Relaxed structures: PdPt7Sn

In PdPt7Sn, every Pd atom was replaced by Ni or Au. Each began in the structure of PdPt7Sn, and the atoms and the lattice relaxed within its symmetry.

PdPt7Sn (Imm2), relaxed in PBEsol (VASP):
{"group": "Imm2", "cell": {"a": 3.97, "b": 8.383, "c": 8.322}, "sites": [["Pd", "2a", 0, 0, 0.3333], ["Pt", "2a", 0, 0, 0.6658], ["Pt", "4d", 0, 0.3327, 0.3328], ["Pt", "4d", 0, 0.3328, 0.6672], ["Pt", "4d", 0, 0.3343, 0.9997], ["Sn", "2a", 0, 0, 0.0015]]}

PdPt7Sn (Imm2), relaxed in SCAN+rVV10 (VASP):
{"group": "Imm2", "cell": {"a": 3.947, "b": 8.357, "c": 8.256}, "sites": [["Pd", "2a", 0, 0, 0.3331], ["Pt", "2a", 0, 0, 0.6666], ["Pt", "4d", 0, 0.3333, 0.3334], ["Pt", "4d", 0, 0.3337, 0.9997], ["Pt", "4d", 0, 0.3337, 0.6663], ["Sn", "2a", 0, 0, 0.0014]]}

Pt7AuSn (Imm2), relaxed in r2SCAN (VASP):
{"group": "Imm2", "cell": {"a": 4.006, "b": 8.489, "c": 8.467}, "sites": [["Au", "2a", 0, 0, 0.3363], ["Pt", "2a", 0, 0, 0.6678], ["Pt", "4d", 0, 0.3318, 0.0024], ["Pt", "4d", 0, 0.3337, 0.665], ["Pt", "4d", 0, 0.3338, 0.3325], ["Sn", "2a", 0, 0, 0.9963]]}

Pt7AuSn (Imm2), relaxed in SCAN+rVV10 (VASP):
{"group": "Imm2", "cell": {"a": 3.951, "b": 8.404, "c": 8.35}, "sites": [["Au", "2a", 0, 0, 0.3361], ["Pt", "2a", 0, 0, 0.668], ["Pt", "4d", 0, 0.3316, 0.0027], ["Pt", "4d", 0, 0.334, 0.3326], ["Pt", "4d", 0, 0.334, 0.6644], ["Sn", "2a", 0, 0, 0.9965]]}
